Li4PCl (R-3m)

This crystal was derived from Li4NCl (R-3m) by replacing N by P.

Method
Structure relaxed by PBEsol in the program Quantum ESPRESSO. Also run on that structure: the hybrid HSE06@PBE (GPAW) and r2SCAN (GPAW). Relaxed separately: the machine-learned potential PET-OMat-S.

Computing times, on virtual CPUs of a shared server
Method | k-points | One run
PBEsol (Quantum ESPRESSO) | 8×8×8 | not given
r2SCAN (GPAW) | 8×8×8 | 13 min on 2 CPUs
HSE06@PBE (GPAW) | 5×5×5 | 6.2 min on 2 CPUs
PET-OMat-S | n/a | under 1 s on 1 CPU
One run is the wall time to compute the 6-atom cell from scratch, at fixed geometry with those k-points, plus any analysis of its bands, orbitals and charges, which differs between methods.

A machine-learned potential finds that this structure, once disturbed, distorts and gains at least 5 meV per atom. The formation energy's elemental references include orthorhombic P.

Structure
The crystal is trigonal, R-3m (No. 166, hexagonal axes), with a = 4.183 Å, c = 21.126 Å. Its sites are Li 6c (0, 0, 0.1106), 6c (0, 0, 0.3528); P 3a (0, 0, 0); Cl 3b (0, 0, 1/2).

Properties
Band gap (eV): PBEsol gives 0.69, HSE06@PBE gives 1.49, r2SCAN gives 1.20
Formation energy (eV/atom): PBEsol gives −0.978, PET-OMat-S gives −1.026
Volume per atom (Å³): PBEsol gives 17.78, PET-OMat-S gives 18.37
Bulk modulus (GPa): PBEsol gives 24, PET-OMat-S gives 23
Shear modulus (GPa): PBEsol gives 19, PET-OMat-S gives 16

In PBEsol the gap is direct; the valence edge is mainly P p; the conduction edge is mainly Li s and Cl s.

Stability
At 0 K, PET-OMat-S finds a vibration that is very soft or unstable.